Relaxed structures: BaTiO3

In BaTiO3, one Ti atom in 8 was replaced by Na, Mg or Cr. All runs used one cell of 40 atoms, in which the atoms and the lattice relaxed.

BaTiO3 (Amm2), relaxed in B3LYP:
{"group": "Amm2", "cell": {"a": 3.95, "b": 5.829, "c": 5.901}, "sites": [["Ba", "2a", 0, 0, 0.016], ["O", "2a", 0, 0, 0.4863], ["O", "4e", 0.5, 0.2377, 0.7334], ["Ti", "2b", 0.5, 0, 0.5336]]}

Na substituting for Ti in BaTiO3 (Amm2), 1 in 8, spin-polarized, relaxed in r2SCAN:
{"group": "Fmm2", "cell": {"a": 11.506, "b": 16.103, "c": 11.57}, "sites": [["Ba", "8c", 0, 0.1238, 0.1254], ["Ba", "8c", 0, 0.124, 0.6162], ["Ba", "16e", 0.2449, 0.1237, 0.3713], ["Na", "4a", 0, 0, 0.373], ["O", "8c", 0, 0.1208, 0.882], ["O", "8c", 0, 0.1417, 0.3792], ["O", "8d", 0.1204, 0, 0.7556], ["O", "8d", 0.1292, 0, 0.0033], ["O", "8d", 0.1329, 0, 0.5132], ["O", "8d", 0.138, 0, 0.2398], ["O", "16e", 0.123, 0.2451, 0.7537], ["O", "16e", 0.1295, 0.2462, 0.0065], ["O", "16e", 0.2493, 0.127, 0.6271], ["Ti", "4a", 0, 0, 0.8627], ["Ti", "8b", 0.25, 0.25, 0.1131], ["Ti", "8c", 0, 0.2463, 0.8612], ["Ti", "8d", 0.2445, 0, 0.1204]]}

Na substituting for Ti in BaTiO3 (Amm2), 1 in 8, spin-polarized, relaxed in PBEsol (doubtful):
{"group": "Fmm2", "cell": {"a": 11.38, "b": 16.059, "c": 11.405}, "sites": [["Ba", "8c", 0, 0.1234, 0.1266], ["Ba", "8c", 0, 0.1237, 0.6169], ["Ba", "16e", 0.2448, 0.1235, 0.372], ["Na", "4a", 0, 0, 0.3738], ["O", "8c", 0, 0.1205, 0.8806], ["O", "8c", 0, 0.1412, 0.3785], ["O", "8d", 0.1219, 0, 0.7536], ["O", "8d", 0.1266, 0, 0.0015], ["O", "8d", 0.133, 0, 0.5121], ["O", "8d", 0.1371, 0, 0.2409], ["O", "16e", 0.1242, 0.2448, 0.7525], ["O", "16e", 0.128, 0.2456, 0.0048], ["O", "16e", 0.2495, 0.127, 0.6265], ["Ti", "4a", 0, 0, 0.8672], ["Ti", "8b", 0.25, 0.25, 0.1157], ["Ti", "8c", 0, 0.2468, 0.8645], ["Ti", "8d", 0.2466, 0, 0.1213]]}

Na substituting for Ti in BaTiO3 (Amm2), 1 in 8, spin-polarized, relaxed in r2SCAN+rVV10:
{"group": "Fmm2", "cell": {"a": 11.425, "b": 16.092, "c": 11.469}, "sites": [["Ba", "8c", 0, 0.1237, 0.1264], ["Ba", "8c", 0, 0.1241, 0.6171], ["Ba", "16e", 0.245, 0.1238, 0.3721], ["Na", "4a", 0, 0, 0.3731], ["O", "8c", 0, 0.1207, 0.8807], ["O", "8c", 0, 0.1411, 0.3782], ["O", "8d", 0.1215, 0, 0.7543], ["O", "8d", 0.128, 0, 0.0022], ["O", "8d", 0.1328, 0, 0.5119], ["O", "8d", 0.1368, 0, 0.24], ["O", "16e", 0.1237, 0.2452, 0.753], ["O", "16e", 0.1285, 0.2461, 0.0053], ["O", "16e", 0.2493, 0.1269, 0.6267], ["Ti", "4a", 0, 0, 0.8651], ["Ti", "8b", 0.25, 0.25, 0.115], ["Ti", "8c", 0, 0.2467, 0.8638], ["Ti", "8d", 0.2461, 0, 0.1215]]}

Na substituting for Ti in BaTiO3 (Amm2), 1 in 8, spin-polarized, relaxed in HSE06:
{"group": "Fmm2", "cell": {"a": 11.486, "b": 16.041, "c": 11.668}, "sites": [["Ba", "8c", 0, 0.1239, 0.1239], ["Ba", "8c", 0, 0.1293, 0.6141], ["Ba", "16e", 0.2444, 0.1264, 0.372], ["Na", "4a", 0, 0, 0.3686], ["O", "8c", 0, 0.1164, 0.884], ["O", "8c", 0, 0.1437, 0.3821], ["O", "8d", 0.1191, 0, 0.7474], ["O", "8d", 0.1347, 0, 0.2376], ["O", "8d", 0.1388, 0, 0.5036], ["O", "8d", 0.1473, 0, 0.0005], ["O", "16e", 0.1214, 0.2438, 0.7554], ["O", "16e", 0.1304, 0.2443, 0.009], ["O", "16e", 0.2472, 0.1274, 0.6313], ["Ti", "4a", 0, 0, 0.8518], ["Ti", "8b", 0.25, 0.25, 0.1135], ["Ti", "8c", 0, 0.2464, 0.8605], ["Ti", "8d", 0.2436, 0, 0.1316]]}

Mg substituting for Ti in BaTiO3 (Amm2), 1 in 8, spin-polarized, relaxed in r2SCAN:
{"group": "Fmm2", "cell": {"a": 11.417, "b": 16.016, "c": 11.447}, "sites": [["Ba", "8c", 0, 0.1241, 0.1243], ["Ba", "8c", 0, 0.1243, 0.6198], ["Ba", "16e", 0.2478, 0.1241, 0.3719], ["Mg", "4a", 0, 0, 0.3748], ["O", "8c", 0, 0.1225, 0.8792], ["O", "8c", 0, 0.1334, 0.3771], ["O", "8d", 0.1215, 0, 0.7541], ["O", "8d", 0.1274, 0, 0.0029], ["O", "8d", 0.1303, 0, 0.5075], ["O", "8d", 0.1319, 0, 0.245], ["O", "16e", 0.123, 0.2477, 0.7542], ["O", "16e", 0.1281, 0.2482, 0.0054], ["O", "16e", 0.2497, 0.1263, 0.6269], ["Ti", "4a", 0, 0, 0.8652], ["Ti", "8b", 0.25, 0.25, 0.1144], ["Ti", "8c", 0, 0.2492, 0.3638], ["Ti", "8d", 0.2449, 0, 0.12]]}

Mg substituting for Ti in BaTiO3 (Amm2), 1 in 8, spin-polarized, relaxed in PBEsol:
{"group": "Fmm2", "cell": {"a": 11.311, "b": 15.939, "c": 11.324}, "sites": [["Ba", "8c", 0, 0.1235, 0.1249], ["Ba", "8c", 0, 0.1237, 0.6206], ["Ba", "16e", 0.2478, 0.1236, 0.3726], ["Mg", "4a", 0, 0, 0.3752], ["O", "8c", 0, 0.1227, 0.8782], ["O", "8c", 0, 0.1332, 0.3768], ["O", "8d", 0.1227, 0, 0.7528], ["O", "8d", 0.1258, 0, 0.0013], ["O", "8d", 0.1302, 0, 0.5069], ["O", "8d", 0.1314, 0, 0.2452], ["O", "16e", 0.1241, 0.2476, 0.7529], ["O", "16e", 0.127, 0.248, 0.004], ["O", "16e", 0.2498, 0.1264, 0.6263], ["Ti", "4a", 0, 0, 0.8684], ["Ti", "8b", 0.25, 0.25, 0.1169], ["Ti", "8c", 0, 0.2493, 0.3665], ["Ti", "8d", 0.2466, 0, 0.1212]]}

Mg substituting for Ti in BaTiO3 (Amm2), 1 in 8, spin-polarized, relaxed in r2SCAN+rVV10:
{"group": "Fmm2", "cell": {"a": 11.354, "b": 15.991, "c": 11.372}, "sites": [["Ba", "8c", 0, 0.124, 0.1249], ["Ba", "8c", 0, 0.1242, 0.6205], ["Ba", "16e", 0.2478, 0.124, 0.3726], ["Mg", "4a", 0, 0, 0.375], ["O", "8c", 0, 0.1225, 0.8782], ["O", "8c", 0, 0.1332, 0.3767], ["O", "8d", 0.1224, 0, 0.7531], ["O", "8d", 0.1265, 0, 0.0018], ["O", "8d", 0.1302, 0, 0.5068], ["O", "8d", 0.1314, 0, 0.2451], ["O", "16e", 0.1237, 0.2477, 0.7532], ["O", "16e", 0.1274, 0.2481, 0.0044], ["O", "16e", 0.2497, 0.1263, 0.6264], ["Ti", "4a", 0, 0, 0.8675], ["Ti", "8b", 0.25, 0.25, 0.1162], ["Ti", "8c", 0, 0.2491, 0.3657], ["Ti", "8d", 0.2462, 0, 0.121]]}

Mg substituting for Ti in BaTiO3 (Amm2), 1 in 8, spin-polarized, relaxed in B3LYP (doubtful):
{"group": "Fmm2", "cell": {"a": 11.697, "b": 15.835, "c": 11.844}, "sites": [["Ba", "8c", 0, 0.125, 0.6175], ["Ba", "8c", 0, 0.1252, 0.1142], ["Ba", "16e", 0.2475, 0.1255, 0.8692], ["Mg", "4a", 0, 0, 0.3822], ["O", "8c", 0, 0.1244, 0.8833], ["O", "8c", 0, 0.1306, 0.3756], ["O", "8d", 0.118, 0, 0.7575], ["O", "8d", 0.1295, 0, 0.2481], ["O", "8d", 0.1308, 0, 0.5086], ["O", "8d", 0.1323, 0, 0.006], ["O", "16e", 0.1205, 0.2477, 0.7561], ["O", "16e", 0.1327, 0.2491, 0.5107], ["O", "16e", 0.2463, 0.1238, 0.1341], ["Ti", "4a", 0, 0, 0.8574], ["Ti", "8b", 0.25, 0.25, 0.1115], ["Ti", "8c", 0, 0.2479, 0.3548], ["Ti", "8d", 0.2494, 0, 0.1073]]}

Cr substituting for Ti in BaTiO3 (Amm2), 1 in 8, spin-polarized, relaxed in r2SCAN:
{"group": "Fmm2", "cell": {"a": 11.405, "b": 15.807, "c": 11.473}, "sites": [["Ba", "8c", 0, 0.124, 0.1232], ["Ba", "8c", 0, 0.1242, 0.6195], ["Ba", "16e", 0.248, 0.124, 0.3701], ["Cr", "4a", 0, 0, 0.3634], ["O", "8c", 0, 0.1202, 0.3801], ["O", "8c", 0, 0.1259, 0.8789], ["O", "8d", 0.1188, 0, 0.2538], ["O", "8d", 0.1213, 0, 0.7555], ["O", "8d", 0.1277, 0, 0.0041], ["O", "8d", 0.1301, 0, 0.5047], ["O", "16e", 0.1212, 0.2494, 0.2565], ["O", "16e", 0.1279, 0.2495, 0.5056], ["O", "16e", 0.2499, 0.1251, 0.1292], ["Ti", "4a", 0, 0, 0.8632], ["Ti", "8b", 0.25, 0.25, 0.1125], ["Ti", "8c", 0, 0.2483, 0.8639], ["Ti", "8d", 0.2491, 0, 0.1122]]}

Cr substituting for Ti in BaTiO3 (Amm2), 1 in 8, spin-polarized, relaxed in PBEsol:
{"group": "Fmm2", "cell": {"a": 11.259, "b": 15.775, "c": 11.293}, "sites": [["Ba", "8c", 0, 0.1238, 0.1242], ["Ba", "8c", 0, 0.1242, 0.6207], ["Ba", "16e", 0.2482, 0.124, 0.3715], ["Cr", "4a", 0, 0, 0.3684], ["O", "8c", 0, 0.1202, 0.3782], ["O", "8c", 0, 0.1258, 0.8776], ["O", "8d", 0.1208, 0, 0.2529], ["O", "8d", 0.1229, 0, 0.7536], ["O", "8d", 0.1265, 0, 0.0026], ["O", "8d", 0.1273, 0, 0.5023], ["O", "16e", 0.1229, 0.2493, 0.2548], ["O", "16e", 0.1264, 0.2495, 0.5041], ["O", "16e", 0.2498, 0.1251, 0.6279], ["Ti", "4a", 0, 0, 0.8663], ["Ti", "8b", 0.25, 0.25, 0.1157], ["Ti", "8c", 0, 0.2485, 0.8667], ["Ti", "8d", 0.2493, 0, 0.1161]]}

Cr substituting for Ti in BaTiO3 (Amm2), 1 in 8, spin-polarized, relaxed in r2SCAN+rVV10:
{"group": "Fmm2", "cell": {"a": 11.329, "b": 15.797, "c": 11.378}, "sites": [["Ba", "8c", 0, 0.1239, 0.1238], ["Ba", "8c", 0, 0.1243, 0.6204], ["Ba", "16e", 0.2481, 0.124, 0.371], ["Cr", "4a", 0, 0, 0.3653], ["O", "8c", 0, 0.1205, 0.3793], ["O", "8c", 0, 0.1259, 0.8782], ["O", "8d", 0.1197, 0, 0.2531], ["O", "8d", 0.1221, 0, 0.7545], ["O", "8d", 0.127, 0, 0.0033], ["O", "8d", 0.1289, 0, 0.5037], ["O", "16e", 0.1221, 0.2494, 0.2555], ["O", "16e", 0.1272, 0.2495, 0.5048], ["O", "16e", 0.25, 0.1251, 0.1284], ["Ti", "4a", 0, 0, 0.865], ["Ti", "8b", 0.25, 0.25, 0.1143], ["Ti", "8c", 0, 0.2485, 0.8654], ["Ti", "8d", 0.2494, 0, 0.1141]]}

Cr substituting for Ti in BaTiO3 (Amm2), 1 in 8, spin-polarized, relaxed in HSE06:
{"group": "Fmm2", "cell": {"a": 11.401, "b": 15.71, "c": 11.491}, "sites": [["Ba", "8c", 0, 0.1241, 0.6187], ["Ba", "8c", 0, 0.1241, 0.1225], ["Ba", "16e", 0.2478, 0.124, 0.3692], ["Cr", "4a", 0, 0, 0.3615], ["O", "8c", 0, 0.1198, 0.3809], ["O", "8c", 0, 0.126, 0.8795], ["O", "8d", 0.1178, 0, 0.2544], ["O", "8d", 0.1206, 0, 0.7564], ["O", "8d", 0.1283, 0, 0.0048], ["O", "8d", 0.1313, 0, 0.5056], ["O", "16e", 0.1204, 0.2493, 0.2574], ["O", "16e", 0.1287, 0.2494, 0.5063], ["O", "16e", 0.2498, 0.1252, 0.1299], ["Ti", "4a", 0, 0, 0.862], ["Ti", "8b", 0.25, 0.25, 0.1111], ["Ti", "8c", 0, 0.2482, 0.8626], ["Ti", "8d", 0.2489, 0, 0.1107]]}
